Crystal record: AgKIn2O2 (Cm)

This crystal was modelled from CsRbIn2O2 (Cm) by replacing Rb by K, then replacing Cs by Ag.

Structure relaxed by r2SCAN in the program VASP. Relaxed separately: PBEsol (VASP) and the machine-learned potential MACE-MPA-0.

Computing times, on virtual CPUs of a shared Intel Xeon server
Method | k-points | One run
r2SCAN (VASP) | 10×6×10 | not given
r2SCAN (GPAW) | 10×6×10 | 19 min on 8 CPUs
PBEsol (VASP) | 10×6×10 | not given
LAK (VASP) | 10×6×10 | not given
MS-PBEl (VASP) | 10×6×10 | not given
HSE06 (VASP) | 6×3×6 | not given
MACE-MPA-0 | n/a | under 1 s on 1 CPU
One run is the wall time to compute the 6-atom cell from scratch, at fixed geometry with those k-points, plus any analysis of its bands, orbitals and charges, which differs between methods.

An atom moved by 1.5 Å as the cell relaxed, so its bonds may not be those that it was built with. The cell's proportions changed by 24% as it relaxed. A machine-learned potential finds that this structure, once disturbed, distorts and gains at least 37 meV per atom. The density of states is a broadened average over interpolated bands, and can be 20% or more from the value at the Fermi level itself.

The crystal is monoclinic, Cm (No. 8), with a = 13.816 Å, b = 3.237 Å, c = 6.687 Å, β = 117.4°. Its sites are O 2a (0.7291, 0, 0.509), 2a (0.1340, 0, 0.741); K 2a (0.6688, 0, 0.082); In 2a (0.5662, 0, 0.495), 2a (0.2979, 0, 0.744); Ag 2a (0.9335, 0, 0.119).

At 0 K, MACE-MPA-0 finds almost no stiffness against one strain.

Formation energy (eV/atom): r2SCAN gives −1.025, PBEsol gives −0.911, MACE-MPA-0 gives −0.973
Volume per atom (Å³): r2SCAN gives 22.12, PBEsol gives 22.36, MACE-MPA-0 gives 23.90
Density of states at E_F (states/eV per atom): r2SCAN gives 0.25, PBEsol gives 0.27

It has no band gap in r2SCAN.